Computed properties of TaCrMo2P4 (Pmm2)

This crystal was modelled from TaWMo2P4 (Pmm2; itself made from MoP by substitution) by replacing W by Cr.

Structure relaxed by r2SCAN in the program VASP. Relaxed separately: PBEsol (VASP) and the machine-learned potential PET-OMat-S.

Computing times, on virtual CPUs of a shared Intel Xeon server
Method | k-points | One run
r2SCAN (VASP) | 12×12×3 | 5.5 min on 2 CPUs
PBEsol (VASP) | 12×12×3 | 2.1 min on 2 CPUs
LAK (VASP) | 12×12×3 | 8.7 min on 1 CPU
PET-OMat-S | n/a | under 1 s on 1 CPU
One run is the wall time to compute the 8-atom cell from scratch, at fixed geometry with those k-points, plus any analysis of its bands, orbitals and charges, which differs between methods.

The properties listed below are for a state with no moment on Cr. The formation energy's elemental references include orthorhombic P. The density of states is a broadened average over interpolated bands, and can be 20% or more from the value at the Fermi level itself.

Property | Method and value
Formation energy (eV/atom) | r2SCAN gives −0.652, PBEsol gives −0.743, PET-OMat-S gives −0.654
Volume per atom (Å³) | r2SCAN gives 14.25, PBEsol gives 13.97, PET-OMat-S gives 14.32
Bulk modulus (GPa) | PET-OMat-S gives 199
Density of states at E_F (states/eV per atom) | r2SCAN gives 0.44, PBEsol gives 0.48

It has no band gap in r2SCAN, and the states at the Fermi level are mainly Mo d and Cr d.

At 0 K, PET-OMat-S finds no imaginary vibration in a supercell of 32 atoms.

The crystal is orthorhombic (Pmm2). Its primitive cell in extended XYZ format, in Å:
8
Lattice="3.1669 0 0 0 3.2271 0 0 0 11.1575" pbc="T T T"
P 1.583 0 1.957
P 1.583 1.614 4.766
P 1.583 0 7.312
P 1.583 1.614 10.14
Mo 0 1.614 2.902
Mo 0 1.614 8.252
Ta 0 0 0.009
Cr 0 0 5.572